Relaxed structures: ScAlO3

In ScAlO3, a fraction x of the Al atoms was replaced by In. Every composition used one cell of 10 atoms with 2 of these sites, and the atoms and the lattice relaxed.

ScInO3 (C2/m), relaxed in PBE (VASP):
{"group": "C2/m", "cell": {"a": 11.995, "b": 3.251, "c": 6.946, "beta": 106.25}, "sites": [["In", "4i", 0.1465, 0.5, 0.3258], ["O", "4i", 0.0345, 0.5, 0.8024], ["O", "4i", 0.1562, 0, 0.5342], ["O", "4i", 0.2098, 0, 0.1406], ["Sc", "4i", 0.137, 0, 0.8256]]}
